Relaxed structures: ZrTiO4

One point defect at a time was put into ZrTiO4: O vacancy (site 1 of 4); Zr vacancy. The perfect cell has 24 atoms. Its lattice was held, and the atoms relaxed.

A neutral O vacancy (site 1 of 4) in ZrTiO4 (Pc), 24-atom cell, relaxed in PBEsol (Quantum ESPRESSO):
23
Lattice="4.2257 0 5.4066 -4.9467 4.9528 -0.1155 -4.9467 -4.9528 -0.1155" pbc="T T T"
O -7.287 0.276 0.072
O -2.2 0.248 0.171
O -5.446 -2.227 0.598
O -5.458 2.723 0.603
Zr -3.652 -1.057 1.057
Zr -3.686 3.842 1.079
Ti -6.391 1.354 1.483
Ti -1.395 1.363 1.565
O -5.018 0.159 2.046
O -3.101 2.139 2.049
O -3.082 -2.76 2.071
O -0.014 0.212 2.069
O -2.558 -0.237 2.828
O -2.579 4.728 2.846
O -0.859 -2.756 3.403
O -0.842 2.253 3.353
Zr -3.981 1.085 3.696
Zr 0.919 1.078 3.819
Ti -1.785 -1.39 4.23
Ti -1.797 3.57 4.218
O -3.487 -2.134 4.688
O -0.422 -0.179 4.748
O 1.461 -2.16 4.814

A neutral Zr vacancy in ZrTiO4 (Pc), 24-atom cell, relaxed in PBEsol (Quantum ESPRESSO):
23
Lattice="4.2257 0 5.4066 -4.9467 4.9528 -0.1155 -4.9467 -4.9528 -0.1155" pbc="T T T"
O -7.228 0.436 0.087
O -2.164 0.135 0.271
O -5.349 2.689 0.433
O -5.228 -2.496 0.708
Zr -3.6 3.948 1.04
Zr -3.719 -1.067 1.061
Ti -6.264 1.458 1.414
Ti -1.212 1.095 1.565
O -2.929 -2.707 2.009
O -4.925 0.268 2.001
O -2.903 2.152 2.138
O -0.049 -0.02 2.245
O -7.349 -0.342 2.572
O -2.638 -0.3 2.841
O -1.849 2.149 3.162
O -0.741 -2.684 3.273
Zr -3.998 1.11 3.73
Ti -1.783 -1.416 4.112
Ti -2.017 3.952 4.301
O -5.331 -0.131 4.647
O 1.303 -2.007 4.746
O -3.255 -2.093 4.926
O -0.647 -0.248 4.886
